Relaxed structures: MgSc2Ga2

One point defect at a time was put into MgSc2Ga2: Mg-on-Sc antisite; Ga interstitial. The perfect cell has 30 atoms. Its lattice was held, and the atoms relaxed.

MgSc2Ga2 (P4/mbm), relaxed in PBEsol (VASP):
{"group": "P4/mbm", "cell": {"a": 7.174, "c": 3.769}, "sites": [["Ga", "4g", 0.1243, 0.3757, 0], ["Mg", "2a", 0, 0, 0], ["Sc", "4h", 0.1741, 0.6741, 0.5]]}

A neutral Mg-on-Sc antisite in MgSc2Ga2 (P4/mbm), 30-atom cell, relaxed in PBEsol (VASP):
{"group": "Amm2", "cell": {"a": 11.307, "b": 10.145, "c": 10.145}, "sites": [["Ga", "2a", 0, 0, 0.3754], ["Ga", "2a", 0, 0, 0.6239], ["Ga", "4c", 0.3316, 0, 0.6231], ["Ga", "4c", 0.3369, 0, 0.3741], ["Ga", "4d", 0, 0.1245, 0.0003], ["Ga", "8f", 0.3326, 0.1254, 0.001], ["Mg", "2b", 0.5, 0, 0.8269], ["Mg", "4d", 0, 0.2496, 0.2499], ["Mg", "8f", 0.3308, 0.2498, 0.7505], ["Sc", "2b", 0.5, 0, 0.1702], ["Sc", "4c", 0.1665, 0, 0.826], ["Sc", "4c", 0.1665, 0, 0.1745], ["Sc", "4e", 0.5, 0.1748, 0.5017], ["Sc", "8f", 0.1673, 0.1735, 0.4996]]}

A neutral Ga interstitial in MgSc2Ga2 (P4/mbm), 30-atom cell, relaxed in PBEsol (VASP):
31
Lattice="7.1739 0 0 0 7.1739 0 0 0 11.3075" pbc="T T T"
Sc 2.295 1.174 1.885
Sc 6.071 2.256 1.885
Ga 3.657 3.607 1.885
Sc 1.191 4.907 1.885
Sc 4.947 6.053 1.885
Mg 0.033 0.006 3.778
Ga 4.46 0.973 3.782
Ga 0.982 2.748 3.786
Ga 6.234 4.438 3.773
Ga 2.771 6.224 3.776
Mg 3.604 3.594 4.451
Sc 2.293 1.169 5.691
Sc 6.035 2.275 5.692
Sc 1.184 4.918 5.686
Sc 4.936 6.019 5.687
Mg 0.027 0.008 7.538
Ga 4.473 0.926 7.538
Ga 0.948 2.738 7.538
Mg 3.613 3.595 7.538
Ga 6.279 4.456 7.538
Ga 2.755 6.258 7.538
Sc 2.293 1.169 9.386
Sc 6.035 2.275 9.385
Sc 1.184 4.918 9.39
Sc 4.936 6.019 9.389
Mg 3.604 3.594 10.626
Mg 0.033 0.006 11.299
Ga 4.46 0.973 11.295
Ga 0.982 2.748 11.291
Ga 6.234 4.438 11.304
Ga 2.771 6.224 11.3
